Relaxed structures: TaNb3C2N2

In TaNb3C2N2, every Ta atom was replaced by Zr or W. Each began in the structure of TaNb3C2N2, and the atoms and the lattice relaxed within its symmetry.

TaNb3C2N2 (Pm), relaxed in r2SCAN (VASP):
{"group": "Pm", "cell": {"a": 5.199, "b": 3.002, "c": 5.725, "beta": 90.09}, "sites": [["C", "1a", 0.8306, 0, 0.4999], ["C", "1b", 0.3274, 0.5, 0.0012], ["N", "1a", 0.8396, 0, 0.0005], ["N", "1b", 0.3362, 0.5, 0.4984], ["Nb", "1a", 0.167, 0, 0.7511], ["Nb", "1b", 0.6664, 0.5, 0.7491], ["Nb", "1b", 0.6673, 0.5, 0.2513], ["Ta", "1a", 0.1655, 0, 0.2485]]}

ZrNb3C2N2 (Pm), relaxed in PBEsol (VASP):
{"group": "Pm", "cell": {"a": 5.245, "b": 3.019, "c": 5.727, "beta": 90.41}, "sites": [["C", "1a", 0.8181, 0, 0.4998], ["C", "1b", 0.3389, 0.5, 0.9882], ["N", "1a", 0.8352, 0, 0.999], ["N", "1b", 0.3404, 0.5, 0.5108], ["Nb", "1a", 0.1668, 0, 0.7512], ["Nb", "1b", 0.665, 0.5, 0.2509], ["Nb", "1b", 0.6654, 0.5, 0.7496], ["Zr", "1a", 0.1701, 0, 0.2505]]}

WNb3C2N2 (Pm), relaxed in PBEsol (VASP):
{"group": "Pm", "cell": {"a": 5.106, "b": 2.949, "c": 5.693, "beta": 90.07}, "sites": [["C", "1a", 0.8348, 0, 0.5024], ["C", "1b", 0.3243, 0.5, 0.9922], ["N", "1a", 0.8405, 0, 0.9968], ["N", "1b", 0.3336, 0.5, 0.5077], ["Nb", "1a", 0.1652, 0, 0.2497], ["Nb", "1b", 0.6663, 0.5, 0.7493], ["Nb", "1b", 0.6692, 0.5, 0.2504], ["W", "1a", 0.1659, 0, 0.7513]]}

ZrNb3C2N2 (Pm), held on the lattice of TaNb3C2N2, relaxed in r2SCAN (VASP):
{"group": "Pm", "cell": {"a": 5.199, "b": 3.002, "c": 5.725, "beta": 90.09}, "sites": [["C", "1a", 0.819, 0, 0.4992], ["C", "1b", 0.3378, 0.5, 0.9882], ["N", "1a", 0.8355, 0, 0.9998], ["N", "1b", 0.3398, 0.5, 0.5101], ["Nb", "1a", 0.1658, 0, 0.7515], ["Nb", "1b", 0.6644, 0.5, 0.2514], ["Nb", "1b", 0.6659, 0.5, 0.7494], ["Zr", "1a", 0.1719, 0, 0.2503]]}

ZrNb3C2N2 (Pm), held on the lattice of TaNb3C2N2, relaxed in PBEsol (VASP):
{"group": "Pm", "cell": {"a": 5.16, "b": 2.979, "c": 5.697, "beta": 90.08}, "sites": [["C", "1a", 0.8191, 0, 0.4998], ["C", "1b", 0.3386, 0.5, 0.9884], ["N", "1a", 0.8345, 0, 0.9991], ["N", "1b", 0.3402, 0.5, 0.5107], ["Nb", "1a", 0.1663, 0, 0.7509], ["Nb", "1b", 0.665, 0.5, 0.2506], ["Nb", "1b", 0.6661, 0.5, 0.7498], ["Zr", "1a", 0.1702, 0, 0.2508]]}
